Relaxed structures: Pt2Ni2Ga3Al3

Biaxial strain was applied to Pt2Ni2Ga3Al3 in the (001) plane. Positive strain is tensile. Indices refer to the conventional cell of the ordered crystal (Pm). On the hexagonal axes of the simpler crystal in which Al and Ga aren't told apart, (001) is of the type {10-10}. The atoms and the rest of the lattice relaxed, so that the only stress is the imposed one.

Pt2Ni2Ga3Al3 (Pm), -1.5% biaxial strain in the (001) plane, relaxed in PBE:
{"group": "Pm", "cell": {"a": 5.024, "b": 4.102, "c": 7.319, "beta": 90.08}, "sites": [["Al", "1a", 0.6394, 0, 0.3353], ["Al", "1b", 0.0122, 0.5, 0.4979], ["Al", "1b", 0.3479, 0.5, 0.1702], ["Ga", "1a", 0.0386, 0, 0.0002], ["Ga", "1a", 0.3511, 0, 0.6574], ["Ga", "1b", 0.6249, 0.5, 0.8391], ["Ni", "1a", 0.1551, 0, 0.3304], ["Ni", "1b", 0.1425, 0.5, 0.835], ["Pt", "1a", 0.8477, 0, 0.6624], ["Pt", "1b", 0.8406, 0.5, 0.1721]]}

Pt2Ni2Ga3Al3 (Pm), +1.5% biaxial strain in the (001) plane, relaxed in PBE:
{"group": "Pm", "cell": {"a": 5.177, "b": 4.227, "c": 7.134, "beta": 90.2}, "sites": [["Al", "1a", 0.6413, 0, 0.6705], ["Al", "1b", 0.0069, 0.5, 0.4992], ["Al", "1b", 0.3477, 0.5, 0.8261], ["Ga", "1a", 0.0401, 0, 0.9982], ["Ga", "1a", 0.3508, 0, 0.3412], ["Ga", "1b", 0.6229, 0.5, 0.1668], ["Ni", "1a", 0.159, 0, 0.6683], ["Ni", "1b", 0.1455, 0.5, 0.1637], ["Pt", "1a", 0.8472, 0, 0.3366], ["Pt", "1b", 0.8387, 0.5, 0.8294]]}

Pt2Ni2Ga3Al3 (Pm), +3% biaxial strain in the (001) plane, relaxed in PBE:
{"group": "Pm", "cell": {"a": 5.253, "b": 4.29, "c": 7.055, "beta": 90.39}, "sites": [["Al", "1a", 0.6423, 0, 0.6731], ["Al", "1b", 0.0041, 0.5, 0.498], ["Al", "1b", 0.3475, 0.5, 0.8243], ["Ga", "1a", 0.0408, 0, 0.9977], ["Ga", "1a", 0.3506, 0, 0.3404], ["Ga", "1b", 0.6219, 0.5, 0.1694], ["Ni", "1a", 0.1613, 0, 0.6676], ["Ni", "1b", 0.1473, 0.5, 0.1628], ["Pt", "1a", 0.8468, 0, 0.3366], ["Pt", "1b", 0.8374, 0.5, 0.8302]]}

Pt2Ni2Ga3Al3 (Pm), +3% biaxial strain in the (001) plane, other dimensions held, relaxed in PBE:
{"group": "Pm", "cell": {"a": 5.253, "b": 4.29, "c": 7.223, "beta": 90.05}, "sites": [["Al", "1a", 0.6439, 0, 0.6711], ["Al", "1b", 0.0018, 0.5, 0.4987], ["Al", "1b", 0.3476, 0.5, 0.8252], ["Ga", "1a", 0.0367, 0, 0.9983], ["Ga", "1a", 0.3516, 0, 0.3427], ["Ga", "1b", 0.6238, 0.5, 0.166], ["Ni", "1a", 0.1607, 0, 0.6691], ["Ni", "1b", 0.1454, 0.5, 0.1627], ["Pt", "1a", 0.8493, 0, 0.338], ["Pt", "1b", 0.8393, 0.5, 0.8282]]}
